Relaxed structures: VSiC2

One point defect at a time was put into VSiC2: C vacancy (site 1 of 6); C vacancy (site 4 of 6); V interstitial. The perfect cell has 48 atoms. Its lattice was held, and the atoms relaxed.

A neutral C vacancy (site 1 of 6) in VSiC2 (P3m1), 48-atom cell, relaxed in r2SCAN:
{"group": "P3m1", "cell": {"a": 6.224, "c": 15.598}, "sites": [["C", "1a", 0, 0, 0.0326], ["C", "1a", 0, 0, 0.3814], ["C", "1c", "2/3", "1/3", 0.2066], ["C", "1c", "2/3", "1/3", 0.5437], ["C", "1c", "2/3", "1/3", 0.8682], ["C", "3d", 0.0091, 0.5046, 0.7104], ["C", "3d", 0.1662, 0.3324, 0.8695], ["C", "3d", 0.1663, 0.3325, 0.5439], ["C", "3d", 0.1669, 0.3338, 0.2066], ["C", "3d", 0.5001, 0.0002, 0.383], ["C", "3d", 0.5002, 0.0003, 0.0314], ["Si", "1a", 0, 0, 0.51], ["Si", "1a", 0, 0, 0.8294], ["Si", "1c", "2/3", "1/3", 0.995], ["Si", "3d", 0.0002, 0.5001, 0.5066], ["Si", "3d", 0.0024, 0.5012, 0.8319], ["Si", "3d", 0.1661, 0.3322, 0.9961], ["V", "1a", 0, 0, 0.1651], ["V", "1c", "2/3", "1/3", 0.3317], ["V", "1c", "2/3", "1/3", 0.6726], ["V", "3d", 0.1507, 0.3015, 0.674], ["V", "3d", 0.1667, 0.3333, 0.3318], ["V", "3d", 0.5001, 0.0002, 0.1644]]}

A neutral C vacancy (site 1 of 6) in VSiC2 (P3m1), 48-atom cell, relaxed in PBEsol:
{"group": "P3m1", "cell": {"a": 6.206, "c": 15.54}, "sites": [["C", "1a", 0, 0, 0.0333], ["C", "1a", 0, 0, 0.381], ["C", "1c", "2/3", "1/3", 0.2062], ["C", "1c", "2/3", "1/3", 0.5449], ["C", "1c", "2/3", "1/3", 0.8678], ["C", "3d", 0.0113, 0.5056, 0.7094], ["C", "3d", 0.1659, 0.3318, 0.8692], ["C", "3d", 0.166, 0.332, 0.5451], ["C", "3d", 0.1669, 0.3339, 0.2064], ["C", "3d", 0.5002, 0.0004, 0.0319], ["C", "3d", 0.5002, 0.0005, 0.3828], ["Si", "1a", 0, 0, 0.5097], ["Si", "1a", 0, 0, 0.8281], ["Si", "1c", "2/3", "1/3", 0.9951], ["Si", "3d", 0.0005, 0.5002, 0.5073], ["Si", "3d", 0.0027, 0.5013, 0.8315], ["Si", "3d", 0.1659, 0.3319, 0.9964], ["V", "1a", 0, 0, 0.1653], ["V", "1c", "2/3", "1/3", 0.3309], ["V", "1c", "2/3", "1/3", 0.673], ["V", "3d", 0, 0.5, 0.1644], ["V", "3d", 0.1499, 0.2999, 0.6746], ["V", "3d", 0.1668, 0.3337, 0.3312]]}

A neutral C vacancy (site 4 of 6) in VSiC2 (P3m1), 48-atom cell, relaxed in r2SCAN:
{"group": "P3m1", "cell": {"a": 6.224, "c": 15.598}, "sites": [["C", "1b", "1/3", "2/3", 0.2082], ["C", "1b", "1/3", "2/3", 0.8721], ["C", "1c", "2/3", "1/3", 0.0338], ["C", "1c", "2/3", "1/3", 0.3807], ["C", "1c", "2/3", "1/3", 0.7127], ["C", "3d", 0.1667, 0.3334, 0.034], ["C", "3d", 0.1697, 0.3394, 0.3872], ["C", "3d", 0.1714, 0.3427, 0.709], ["C", "3d", 0.3321, 0.1661, 0.8708], ["C", "3d", 0.3327, 0.1663, 0.2093], ["C", "3d", 0.3371, 0.1685, 0.5415], ["Si", "1b", "1/3", "2/3", 0.997], ["Si", "1c", "2/3", "1/3", 0.5029], ["Si", "1c", "2/3", "1/3", 0.8342], ["Si", "3d", 0.1683, 0.3367, 0.8318], ["Si", "3d", 0.1718, 0.3435, 0.5116], ["Si", "3d", 0.3325, 0.1663, 0.9969], ["V", "1b", "1/3", "2/3", 0.3339], ["V", "1b", "1/3", "2/3", 0.6372], ["V", "1c", "2/3", "1/3", 0.1665], ["V", "3d", 0.1666, 0.3332, 0.166], ["V", "3d", 0.3291, 0.1646, 0.3342], ["V", "3d", 0.3305, 0.1652, 0.6679]]}

A neutral C vacancy (site 4 of 6) in VSiC2 (P3m1), 48-atom cell, relaxed in PBEsol:
{"group": "P3m1", "cell": {"a": 6.206, "c": 15.54}, "sites": [["C", "1a", 0, 0, 0.2074], ["C", "1a", 0, 0, 0.8731], ["C", "1b", "1/3", "2/3", 0.0346], ["C", "1b", "1/3", "2/3", 0.3795], ["C", "1b", "1/3", "2/3", 0.7122], ["C", "3d", 0.0035, 0.5017, 0.5417], ["C", "3d", 0.3198, 0.1599, 0.7092], ["C", "3d", 0.3272, 0.1636, 0.3862], ["C", "3d", 0.3334, 0.1667, 0.035], ["C", "3d", 0.5003, 0.0006, 0.2088], ["C", "3d", 0.5006, 0.0013, 0.8712], ["Si", "1a", 0, 0, 0.9979], ["Si", "1b", "1/3", "2/3", 0.5025], ["Si", "1b", "1/3", "2/3", 0.8343], ["Si", "3d", 0.3222, 0.1611, 0.5107], ["Si", "3d", 0.3297, 0.1649, 0.8322], ["Si", "3d", 0.5004, 0.0007, 0.9976], ["V", "1a", 0, 0, 0.3325], ["V", "1a", 0, 0, 0.6407], ["V", "1b", "1/3", "2/3", 0.1668], ["V", "3d", 0.3337, 0.1668, 0.1661], ["V", "3d", 0.5014, 0.0029, 0.6679], ["V", "3d", 0.5022, 0.0044, 0.333]]}

A neutral V interstitial in VSiC2 (P3m1), 48-atom cell, relaxed in r2SCAN:
49
Lattice="3.1122 -5.3904 0 -6.2243 0 0 0 0 -15.5975" pbc="T T T"
Si 1.496 -4.455 -15.53
Si -1.655 -4.436 -15.425
Si -3.25 -1.715 -15.372
Si -0.096 -1.736 -15.425
C 1.505 -4.461 -13.579
C -1.615 -4.458 -13.485
C -3.179 -1.756 -13.481
C -0.057 -1.76 -13.485
Si -3.184 -3.561 -12.933
Si -0.029 -3.575 -12.931
Si -4.719 -0.867 -12.889
Si -1.618 -0.85 -12.933
C -3.149 -3.572 -11.051
C -1.591 -0.874 -11.051
C 0.074 -3.634 -11.045
C -4.612 -0.929 -11.011
V -1.554 -4.485 -10.394
V -0.004 -1.799 -10.394
V 1.616 -4.524 -10.237
V -3.053 -1.829 -10.249
C -1.488 -4.557 -8.421
C 0.092 -1.82 -8.421
C 1.644 -4.541 -8.158
C -3.014 -1.851 -8.142
Si 0.022 -3.604 -7.896
Si -4.619 -0.925 -7.764
Si -2.941 -3.665 -7.692
Si -1.406 -1.008 -7.692
C -0.101 -3.533 -6.073
V 1.621 -4.528 -5.935
C -4.658 -0.902 -5.914
C -2.771 -3.803 -5.78
C -1.202 -1.087 -5.78
V -3.01 -1.854 -5.607
V -1.018 -4.713 -4.869
V 0.462 -2.149 -4.869
C 1.017 -4.179 -4.01
V -3.318 -3.61 -3.862
V -1.643 -0.709 -3.862
C -3.345 -1.661 -3.432
C -1.711 -4.304 -2.942
C -0.238 -1.753 -2.942
V 0.036 -3.612 -2.456
V -4.798 -0.822 -2.43
V -1.998 -2.438 -1.916
C -3.178 -3.484 -0.409
C -0.105 -3.531 -0.399
C -1.682 -0.894 -0.409
C -4.774 -0.835 -0.397

A neutral V interstitial in VSiC2 (P3m1), 48-atom cell, relaxed in PBEsol:
49
Lattice="3.1029 -5.3744 0 -6.2058 0 0 0 0 -15.5396" pbc="T T T"
Si 1.472 -4.431 -15.482
Si -1.677 -4.405 -15.379
Si -0.125 -1.716 -15.379
Si -3.271 -1.692 -15.324
C 1.483 -4.437 -13.54
C -1.631 -4.435 -13.431
C -3.188 -1.74 -13.435
C -0.076 -1.742 -13.431
Si -0.044 -3.555 -12.882
Si -3.196 -3.539 -12.883
Si -1.635 -0.834 -12.883
Si -4.721 -0.855 -12.831
C -3.145 -3.555 -11.004
C 0.092 -3.634 -10.99
C -1.595 -0.87 -11.004
C -4.571 -0.942 -10.945
V -1.541 -4.476 -10.361
V 0.004 -1.799 -10.361
V 1.634 -4.524 -10.17
V -3.012 -1.842 -10.156
C -1.448 -4.559 -8.393
C 0.123 -1.837 -8.393
C 1.66 -4.539 -8.118
C -2.975 -1.863 -8.067
Si 0.041 -3.604 -7.836
Si -2.897 -3.687 -7.652
Si -1.356 -1.019 -7.652
Si -4.585 -0.934 -7.741
V 1.617 -4.514 -5.956
C -0.113 -3.516 -5.985
C -4.664 -0.888 -5.891
C -2.719 -3.831 -5.728
V -2.993 -1.853 -5.74
C -1.143 -1.101 -5.728
V -0.95 -4.776 -4.771
V 0.56 -2.161 -4.771
C 1.014 -4.166 -4.013
V -3.303 -3.598 -3.886
V -1.636 -0.712 -3.886
C -3.407 -1.614 -3.56
C -1.718 -4.256 -2.902
C -0.275 -1.756 -2.902
V 0.043 -3.605 -2.426
V -4.823 -0.797 -2.433
V -2.057 -2.393 -1.953
C -3.196 -3.453 -0.432
C -0.128 -3.507 -0.398
C -1.709 -0.877 -0.432
C -4.788 -0.816 -0.409
